Relaxed structures: NiSi2

Hydrostatic pressure was applied to NiSi2. The atoms and the lattice relaxed at each pressure.

NiSi2 (Fm-3m), at 5 GPa, relaxed in PBEsol (our DFT code):
{"group": "Fm-3m", "cell": {"a": 5.338}, "sites": [["Ni", "4a", 0, 0, 0], ["Si", "8c", 0.25, 0.25, 0.25]]}

NiSi2 (Fm-3m), at 5 GPa, relaxed in PBE (GPAW):
{"group": "Fm-3m", "cell": {"a": 5.394}, "sites": [["Ni", "4a", 0, 0, 0], ["Si", "8c", 0.25, 0.25, 0.25]]}

NiSi2 (Fm-3m), at 5 GPa, relaxed in r2SCAN (our DFT code):
{"group": "Fm-3m", "cell": {"a": 5.334}, "sites": [["Ni", "4a", 0, 0, 0], ["Si", "8c", 0.25, 0.25, 0.25]]}

NiSi2 (Fm-3m), at 10 GPa, relaxed in PBEsol (our DFT code):
{"group": "Fm-3m", "cell": {"a": 5.292}, "sites": [["Ni", "4a", 0, 0, 0], ["Si", "8c", 0.25, 0.25, 0.25]]}

NiSi2 (Fm-3m), at 10 GPa, relaxed in PBE (GPAW):
{"group": "Fm-3m", "cell": {"a": 5.344}, "sites": [["Ni", "4a", 0, 0, 0], ["Si", "8c", 0.25, 0.25, 0.25]]}

NiSi2 (Fm-3m), at 10 GPa, relaxed in r2SCAN (our DFT code):
{"group": "Fm-3m", "cell": {"a": 5.29}, "sites": [["Ni", "4a", 0, 0, 0], ["Si", "8c", 0.25, 0.25, 0.25]]}

NiSi2 (Fm-3m), at 15 GPa, relaxed in PBEsol (our DFT code):
{"group": "Fm-3m", "cell": {"a": 5.251}, "sites": [["Ni", "4a", 0, 0, 0], ["Si", "8c", 0.25, 0.25, 0.25]]}

NiSi2 (Fm-3m), at 15 GPa, relaxed in PBE (GPAW):
{"group": "Fm-3m", "cell": {"a": 5.3}, "sites": [["Ni", "4a", 0, 0, 0], ["Si", "8c", 0.25, 0.25, 0.25]]}

NiSi2 (Fm-3m), at 15 GPa, relaxed in r2SCAN (our DFT code):
{"group": "Fm-3m", "cell": {"a": 5.25}, "sites": [["Ni", "4a", 0, 0, 0], ["Si", "8c", 0.25, 0.25, 0.25]]}

NiSi2 (Fm-3m), at 20 GPa, relaxed in PBEsol (our DFT code):
{"group": "Fm-3m", "cell": {"a": 5.214}, "sites": [["Ni", "4a", 0, 0, 0], ["Si", "8c", 0.25, 0.25, 0.25]]}

NiSi2 (Fm-3m), at 20 GPa, relaxed in PBE (GPAW):
{"group": "Fm-3m", "cell": {"a": 5.26}, "sites": [["Ni", "4a", 0, 0, 0], ["Si", "8c", 0.25, 0.25, 0.25]]}

NiSi2 (Fm-3m), at 20 GPa, relaxed in r2SCAN (our DFT code):
{"group": "Fm-3m", "cell": {"a": 5.214}, "sites": [["Ni", "4a", 0, 0, 0], ["Si", "8c", 0.25, 0.25, 0.25]]}
